Computed properties of Co12PdRu3 (P-6m2)

This crystal was modelled from Co3Cu (P3m1; itself made from Co by substitution) by replacing 25% of the Cu by Pd in an ordered pattern, then replacing Cu by Ru.

PBEsol: plane-wave DFT (VASP), gave the structure
MACE-MPA-0: machine-learned potential, relaxed for itself
r2SCAN: meta-GGA DFT (GPAW), at the PBEsol geometry
TASK: meta-GGA DFT (VASP), at the PBEsol geometry

Computing times, on virtual CPUs of a shared Intel Xeon server
Method | k-points | One run
PBEsol (VASP) | 8×8×4 | not given
r2SCAN (GPAW) | 8×8×4 | 26 min on 8 CPUs
TASK (VASP) | 8×8×4 | not given
MACE-MPA-0 | n/a | under 1 s on 1 CPU
One run is the wall time to compute the 16-atom cell from scratch, at fixed geometry with those k-points, plus any analysis of its bands, orbitals and charges, which differs between methods.

TASK is a meta-GGA for band gaps, whose exchange depends strongly on the kinetic energy density, with LDA correlation. The density of states is a broadened average over interpolated bands, and can be 20% or more from the value at the Fermi level itself. The spins were started parallel, and another order may lie lower.

Property | Method and value
Formation energy (eV/atom) | PBEsol gives 0.133, MACE-MPA-0 gives 0.126
Spin moment per atom (μB) | PBEsol gives 1.09, r2SCAN gives 1.40, TASK gives 1.46
Volume per atom (Å³) | PBEsol gives 11.29, MACE-MPA-0 gives 11.87
Bulk modulus (GPa) | MACE-MPA-0 gives 199
Density of states within 0.4 eV of E_F (states/eV per atom) | PBEsol gives 1.17, r2SCAN gives 0.91, TASK gives 0.87

It has no band gap in PBEsol, and the states at the Fermi level are mainly Co d.

At 0 K, MACE-MPA-0 finds no imaginary vibration in a supercell of 64 atoms. In PBEsol it is unstable against its elements.

data_Co12PdRu3
_symmetry_space_group_name_H-M 'P-6m2'
_symmetry_Int_Tables_number 187
_cell_length_a 5.107
_cell_length_b 5.107
_cell_length_c 7.998
_cell_angle_alpha 90
_cell_angle_beta 90
_cell_angle_gamma 120
loop_
_atom_site_label
_atom_site_fract_x
_atom_site_fract_y
_atom_site_fract_z
Co1 0.1681 0.3362 0.2615
Co2 0.6667 0.3333 0.2561
Co3 0 0 0.5
Co4 0.5001 0.0001 0.5
Pd1 0 0 0
Ru1 0.0018 0.5009 0